Relaxed structures: PdAl2

The amount of Pt in PdAl2 was varied, by putting it in place of one Pd atom in cells of 48, 24 and 12 atoms. In each cell the atoms and the lattice relaxed.

PdAl2 (Fm-3m), relaxed in LDA+SOC (our DFT code):
{"group": "Fm-3m", "cell": {"a": 5.838}, "sites": [["Al", "8c", 0.25, 0.25, 0.25], ["Pd", "4a", 0, 0, 0]]}

PdAl2 (Fm-3m), relaxed in SCAN (VASP):
{"group": "Fm-3m", "cell": {"a": 5.861}, "sites": [["Al", "8c", 0.25, 0.25, 0.25], ["Pd", "4a", 0, 0, 0]]}

Pt substituting for Pd in PdAl2 (Fm-3m), 6.25% Pt, relaxed in r2SCAN (our DFT code):
{"group": "Im-3m", "cell": {"a": 11.804}, "sites": [["Al", "16f", 0.1248, 0.1248, 0.1248], ["Al", "48k", 0.1249, 0.1249, 0.3748], ["Pd", "6b", 0, 0, 0.5], ["Pd", "24h", 0, 0.2502, 0.2502], ["Pt", "2a", 0, 0, 0]]}

Pt substituting for Pd in PdAl2 (Fm-3m), 6.25% Pt, relaxed in PBEsol (VASP):
{"group": "Im-3m", "cell": {"a": 11.779}, "sites": [["Al", "16f", 0.125, 0.125, 0.125], ["Al", "48k", 0.1249, 0.1249, 0.3748], ["Pd", "6b", 0, 0, 0.5], ["Pd", "24h", 0, 0.2502, 0.2502], ["Pt", "2a", 0, 0, 0]]}

Pt substituting for Pd in PdAl2 (Fm-3m), 6.25% Pt, relaxed in LDA+SOC (our DFT code):
{"group": "Im-3m", "cell": {"a": 11.677}, "sites": [["Al", "16f", 0.125, 0.125, 0.125], ["Al", "48k", 0.1249, 0.1249, 0.3748], ["Pd", "6b", 0, 0, 0.5], ["Pd", "24h", 0, 0.2502, 0.2502], ["Pt", "2a", 0, 0, 0]]}

Pt substituting for Pd in PdAl2 (Fm-3m), 6.25% Pt, relaxed in HSE06 (our DFT code):
{"group": "Im-3m", "cell": {"a": 11.805}, "sites": [["Al", "16f", 0.1248, 0.1248, 0.1248], ["Al", "48k", 0.1249, 0.1249, 0.3747], ["Pd", "6b", 0, 0, 0.5], ["Pd", "24h", 0, 0.2503, 0.2503], ["Pt", "2a", 0, 0, 0]]}

Pt substituting for Pd in PdAl2 (Fm-3m), 12.5% Pt, relaxed in r2SCAN (our DFT code):
{"group": "Fm-3m", "cell": {"a": 11.806}, "sites": [["Al", "32f", 0.1248, 0.1248, 0.1248], ["Al", "32f", 0.1252, 0.1252, 0.3748], ["Pd", "4b", 0, 0, 0.5], ["Pd", "24d", 0, 0.25, 0.25], ["Pt", "4a", 0, 0, 0]]}

Pt substituting for Pd in PdAl2 (Fm-3m), 12.5% Pt, relaxed in PBEsol (VASP):
{"group": "Fm-3m", "cell": {"a": 11.78}, "sites": [["Al", "32f", 0.1249, 0.1249, 0.1249], ["Al", "32f", 0.1251, 0.1251, 0.3749], ["Pd", "4b", 0, 0, 0.5], ["Pd", "24d", 0, 0.25, 0.25], ["Pt", "4a", 0, 0, 0]]}

Pt substituting for Pd in PdAl2 (Fm-3m), 12.5% Pt, relaxed in LDA+SOC (our DFT code):
{"group": "Fm-3m", "cell": {"a": 11.679}, "sites": [["Al", "32f", 0.1249, 0.1249, 0.1249], ["Al", "32f", 0.1251, 0.1251, 0.3749], ["Pd", "4b", 0, 0, 0.5], ["Pd", "24d", 0, 0.25, 0.25], ["Pt", "4a", 0, 0, 0]]}

Pt substituting for Pd in PdAl2 (Fm-3m), 12.5% Pt, relaxed in HSE06 (our DFT code):
{"group": "Fm-3m", "cell": {"a": 11.807}, "sites": [["Al", "32f", 0.1247, 0.1247, 0.1247], ["Al", "32f", 0.1252, 0.1252, 0.3748], ["Pd", "4b", 0, 0, 0.5], ["Pd", "24d", 0, 0.25, 0.25], ["Pt", "4a", 0, 0, 0]]}

Pt substituting for Pd in PdAl2 (Fm-3m), 25% Pt, relaxed in r2SCAN (our DFT code):
{"group": "Pm-3m", "cell": {"a": 5.9}, "sites": [["Al", "8g", 0.2496, 0.2496, 0.2496], ["Pd", "3c", 0, 0.5, 0.5], ["Pt", "1a", 0, 0, 0]]}

Pt substituting for Pd in PdAl2 (Fm-3m), 25% Pt, relaxed in PBEsol (VASP):
{"group": "Pm-3m", "cell": {"a": 5.888}, "sites": [["Al", "8g", 0.2498, 0.2498, 0.2498], ["Pd", "3c", 0, 0.5, 0.5], ["Pt", "1a", 0, 0, 0]]}

Pt substituting for Pd in PdAl2 (Fm-3m), 25% Pt, relaxed in LDA+SOC (our DFT code):
{"group": "Pm-3m", "cell": {"a": 5.838}, "sites": [["Al", "8g", 0.2499, 0.2499, 0.2499], ["Pd", "3c", 0, 0.5, 0.5], ["Pt", "1a", 0, 0, 0]]}

Pt substituting for Pd in PdAl2 (Fm-3m), 25% Pt, relaxed in SCAN (VASP):
{"group": "Pm-3m", "cell": {"a": 5.859}, "sites": [["Al", "8g", 0.2498, 0.2498, 0.2498], ["Pd", "3c", 0, 0.5, 0.5], ["Pt", "1a", 0, 0, 0]]}

Pt substituting for Pd in PdAl2 (Fm-3m), 25% Pt, relaxed in HSE06 (our DFT code):
{"group": "Pm-3m", "cell": {"a": 5.9}, "sites": [["Al", "8g", 0.2494, 0.2494, 0.2494], ["Pd", "3c", 0, 0.5, 0.5], ["Pt", "1a", 0, 0, 0]]}

Pt substituting for Pd in PdAl2 (Fm-3m), 25% Pt, relaxed in HSEsol (our DFT code):
{"group": "Pm-3m", "cell": {"a": 5.866}, "sites": [["Al", "8g", 0.2496, 0.2496, 0.2496], ["Pd", "3c", 0, 0.5, 0.5], ["Pt", "1a", 0, 0, 0]]}
